Relaxed structures: Ba3MgFe2O9

In Ba3MgFe2O9, one Fe atom in 6 was replaced by Mn, Co or Ru. All runs used one cell of 45 atoms, in which the atoms and the lattice relaxed.

Ba3MgFe2O9 (P-3m1), spin-polarized, relaxed in r2SCAN:
{"group": "P-3m1", "cell": {"a": 5.577, "c": 6.847}, "sites": [["Ba", "1a", 0, 0, 0], ["Ba", "2d", "1/3", "2/3", 0.3254], ["Fe", "2d", "1/3", "2/3", 0.826], ["Mg", "1b", 0, 0, 0.5], ["O", "3e", 0, 0.5, 0], ["O", "6i", 0.1778, 0.3557, 0.681]]}

Ba3MgFe2O9 (P-3m1), spin-polarized, relaxed in PBEsol:
{"group": "P-3m1", "cell": {"a": 5.532, "c": 6.791}, "sites": [["Ba", "1a", 0, 0, 0], ["Ba", "2d", "1/3", "2/3", 0.3259], ["Fe", "2d", "1/3", "2/3", 0.8274], ["Mg", "1b", 0, 0, 0.5], ["O", "3e", 0, 0.5, 0], ["O", "6i", 0.1772, 0.3544, 0.6809]]}

Ba3MgFe2O9 (P-3m1), spin-polarized, relaxed in r2SCAN+rVV10:
{"group": "P-3m1", "cell": {"a": 5.556, "c": 6.82}, "sites": [["Ba", "1a", 0, 0, 0], ["Ba", "2d", "1/3", "2/3", 0.3262], ["Fe", "2d", "1/3", "2/3", 0.8265], ["Mg", "1b", 0, 0, 0.5], ["O", "3e", 0, 0.5, 0], ["O", "6i", 0.1776, 0.3551, 0.6807]]}

Mn substituting for Fe in Ba3MgFe2O9 (P-3m1), 1 in 6, spin-polarized, relaxed in r2SCAN:
{"group": "R3", "cell": {"a": 9.678, "c": 20.607}, "sites": [["Ba", "3a", 0, 0, 0.2245], ["Ba", "3a", 0, 0, 0.5582], ["Ba", "3a", 0, 0, 0.8902], ["Ba", "9b", 0, 0.6649, 0.0002], ["Ba", "9b", 0.0001, 0.3334, 0.7758], ["Fe", "3a", 0, 0, 0.392], ["Fe", "3a", 0, 0, 0.7253], ["Fe", "9b", 0.0039, 0.3369, 0.6085], ["Mg", "9b", 0.0018, 0.6648, 0.8329], ["Mn", "3a", 0, 0, 0.0598], ["O", "9b", 0.0001, 0.4888, 0.5601], ["O", "9b", 0.0002, 0.842, 0.1067], ["O", "9b", 0.0002, 0.4895, 0.2266], ["O", "9b", 0.0002, 0.8449, 0.4398], ["O", "9b", 0.0005, 0.1652, 0.3338], ["O", "9b", 0.1551, 0.3338, 0.2276], ["O", "9b", 0.1556, 0.1552, 0.7734], ["O", "9b", 0.159, 0.4921, 0.6642], ["O", "9b", 0.1648, 0.0003, 0.6673]]}

Mn substituting for Fe in Ba3MgFe2O9 (P-3m1), 1 in 6, spin-polarized, relaxed in PBEsol:
{"group": "R3", "cell": {"a": 9.58, "c": 20.38}, "sites": [["Ba", "3a", 0, 0, 0.2255], ["Ba", "3a", 0, 0, 0.5582], ["Ba", "3a", 0, 0, 0.8905], ["Ba", "9b", 0.0011, 0.3334, 0.4423], ["Ba", "9b", 0.0017, 0.6682, 0.3332], ["Fe", "3a", 0, 0, 0.3909], ["Fe", "3a", 0, 0, 0.7241], ["Fe", "9b", 0.002, 0.3352, 0.6092], ["Mg", "9b", 0.0003, 0.6658, 0.8333], ["Mn", "3a", 0, 0, 0.0581], ["O", "9b", 0.0001, 0.169, 0.9992], ["O", "9b", 0.0003, 0.489, 0.8938], ["O", "9b", 0.0003, 0.8439, 0.4399], ["O", "9b", 0.1564, 0.1561, 0.7733], ["O", "9b", 0.1564, 0.1562, 0.1058], ["O", "9b", 0.1564, 0.3334, 0.8935], ["O", "9b", 0.1567, 0.3335, 0.5601], ["O", "9b", 0.1659, 0.0001, 0.3337], ["O", "9b", 0.1661, 0.0002, 0.667]]}

Mn substituting for Fe in Ba3MgFe2O9 (P-3m1), 1 in 6, spin-polarized, relaxed in r2SCAN+rVV10:
{"group": "R3", "cell": {"a": 9.639, "c": 20.518}, "sites": [["Ba", "3a", 0, 0, 0.2235], ["Ba", "3a", 0, 0, 0.5574], ["Ba", "3a", 0, 0, 0.8912], ["Ba", "9b", 0.0001, 0.6652, 0.3335], ["Ba", "9b", 0.0003, 0.3336, 0.1093], ["Fe", "3a", 0, 0, 0.0585], ["Fe", "3a", 0, 0, 0.7251], ["Fe", "9b", 0.0035, 0.3364, 0.9421], ["Mg", "9b", 0.0015, 0.6698, 0.4997], ["Mn", "3a", 0, 0, 0.3927], ["O", "9b", 0.0002, 0.8418, 0.4401], ["O", "9b", 0.0002, 0.4891, 0.8934], ["O", "9b", 0.0002, 0.4898, 0.5598], ["O", "9b", 0.0003, 0.8447, 0.7732], ["O", "9b", 0.0004, 0.1656, 0.667], ["O", "9b", 0.1555, 0.3338, 0.5607], ["O", "9b", 0.1558, 0.1554, 0.1067], ["O", "9b", 0.1602, 0.4931, 0.9979], ["O", "9b", 0.1653, 0.0002, 0.0004]]}

Co substituting for Fe in Ba3MgFe2O9 (P-3m1), 1 in 6, spin-polarized, relaxed in PBEsol (doubtful):
{"group": "R3", "cell": {"a": 9.58, "c": 20.368}, "sites": [["Ba", "3a", 0, 0, 0.2252], ["Ba", "3a", 0, 0, 0.5573], ["Ba", "3a", 0, 0, 0.8913], ["Ba", "9b", 0.0007, 0.3339, 0.1085], ["Ba", "9b", 0.0008, 0.6668, 0.0001], ["Co", "3a", 0, 0, 0.3909], ["Fe", "3a", 0, 0, 0.0576], ["Fe", "3a", 0, 0, 0.724], ["Fe", "9b", 0.0002, 0.3339, 0.2758], ["Mg", "9b", 0.0009, 0.6672, 0.8334], ["O", "9b", 0.0002, 0.8441, 0.7729], ["O", "9b", 0.0003, 0.4894, 0.5603], ["O", "9b", 0.0004, 0.1669, 0.6664], ["O", "9b", 0.1562, 0.156, 0.1065], ["O", "9b", 0.1562, 0.3334, 0.227], ["O", "9b", 0.1567, 0.3335, 0.5603], ["O", "9b", 0.1568, 0.1568, 0.4402], ["O", "9b", 0.1661, 0.4994, 0.9999], ["O", "9b", 0.1668, 0.0004, 0]]}

Co substituting for Fe in Ba3MgFe2O9 (P-3m1), 1 in 6, spin-polarized, relaxed in r2SCAN+rVV10:
{"group": "R3", "cell": {"a": 9.682, "c": 20.586}, "sites": [["Ba", "3a", 0, 0, 0.226], ["Ba", "3a", 0, 0, 0.5576], ["Ba", "3a", 0, 0, 0.8906], ["Ba", "9b", 0.0002, 0.3352, 0.1086], ["Ba", "9b", 0.0016, 0.6676, 0.3334], ["Co", "3a", 0, 0, 0.0656], ["Fe", "3a", 0, 0, 0.3907], ["Fe", "3a", 0, 0, 0.7245], ["Fe", "9b", 0.0014, 0.3289, 0.9402], ["Mg", "9b", 0.0027, 0.6667, 0.1666], ["O", "9b", 0.0003, 0.8362, 0.1076], ["O", "9b", 0.0003, 0.845, 0.4397], ["O", "9b", 0.0015, 0.4892, 0.226], ["O", "9b", 0.002, 0.1636, 0.334], ["O", "9b", 0.151, 0.4841, 0.6626], ["O", "9b", 0.1559, 0.1555, 0.7743], ["O", "9b", 0.1563, 0.3348, 0.8924], ["O", "9b", 0.1574, 0.3337, 0.2276], ["O", "9b", 0.1612, 0.0015, 0.6687]]}

Ru substituting for Fe in Ba3MgFe2O9 (P-3m1), 1 in 6, spin-polarized, relaxed in r2SCAN:
{"group": "R3", "cell": {"a": 9.694, "c": 20.61}, "sites": [["Ba", "3a", 0, 0, 0.2226], ["Ba", "3a", 0, 0, 0.5586], ["Ba", "3a", 0, 0, 0.892], ["Ba", "9b", 0.0017, 0.3338, 0.7756], ["Ba", "9b", 0.0037, 0.67, 0.6666], ["Fe", "3a", 0, 0, 0.0577], ["Fe", "3a", 0, 0, 0.7251], ["Fe", "9b", 0.0002, 0.334, 0.9417], ["Mg", "9b", 0.0002, 0.6664, 0.5002], ["O", "9b", 0.0001, 0.1675, 0.6663], ["O", "9b", 0.0003, 0.8456, 0.7726], ["O", "9b", 0.0004, 0.4895, 0.5601], ["O", "9b", 0.0004, 0.4888, 0.8937], ["O", "9b", 0.0004, 0.8381, 0.4418], ["O", "9b", 0.0004, 0.1658, 0.0004], ["O", "9b", 0.1547, 0.3341, 0.5607], ["O", "9b", 0.1554, 0.1547, 0.1064], ["O", "9b", 0.1635, 0.4965, 0.9989], ["Ru", "3a", 0, 0, 0.389]]}

Ru substituting for Fe in Ba3MgFe2O9 (P-3m1), 1 in 6, spin-polarized, relaxed in PBEsol:
{"group": "R3", "cell": {"a": 9.614, "c": 20.438}, "sites": [["Ba", "3a", 0, 0, 0.2216], ["Ba", "3a", 0, 0, 0.5589], ["Ba", "3a", 0, 0, 0.8918], ["Ba", "9b", 0.0024, 0.3336, 0.776], ["Ba", "9b", 0.0051, 0.6714, 0.6665], ["Fe", "3a", 0, 0, 0.0572], ["Fe", "3a", 0, 0, 0.7245], ["Fe", "9b", 0.0005, 0.3323, 0.2756], ["Mg", "9b", 0.0001, 0.6675, 0.8338], ["O", "9b", 0.0001, 0.4899, 0.56], ["O", "9b", 0.0001, 0.8445, 0.7729], ["O", "9b", 0.0002, 0.4899, 0.8935], ["O", "9b", 0.0004, 0.8386, 0.4413], ["O", "9b", 0.0006, 0.1661, 0.0004], ["O", "9b", 0.1549, 0.3337, 0.5606], ["O", "9b", 0.1561, 0.1556, 0.1065], ["O", "9b", 0.1643, 0.4973, 0.9988], ["O", "9b", 0.1666, 0.4997, 0.3334], ["Ru", "3a", 0, 0, 0.388]]}

Ru substituting for Fe in Ba3MgFe2O9 (P-3m1), 1 in 6, spin-polarized, relaxed in r2SCAN+rVV10:
{"group": "R3", "cell": {"a": 9.658, "c": 20.519}, "sites": [["Ba", "3a", 0, 0, 0.2251], ["Ba", "3a", 0, 0, 0.5584], ["Ba", "3a", 0, 0, 0.889], ["Ba", "9b", 0.0021, 0.3337, 0.4425], ["Ba", "9b", 0.0038, 0.6702, 0.3333], ["Fe", "3a", 0, 0, 0.3915], ["Fe", "3a", 0, 0, 0.7242], ["Fe", "9b", 0, 0.3338, 0.6085], ["Mg", "9b", 0.0002, 0.666, 0.1669], ["O", "9b", 0, 0.167, 0.3332], ["O", "9b", 0.0002, 0.8452, 0.4395], ["O", "9b", 0.0002, 0.4891, 0.5602], ["O", "9b", 0.0002, 0.8379, 0.1085], ["O", "9b", 0.0003, 0.1657, 0.667], ["O", "9b", 0.0003, 0.4895, 0.2267], ["O", "9b", 0.1549, 0.3338, 0.2272], ["O", "9b", 0.1556, 0.155, 0.7732], ["O", "9b", 0.1632, 0.4962, 0.6654], ["Ru", "3a", 0, 0, 0.0556]]}
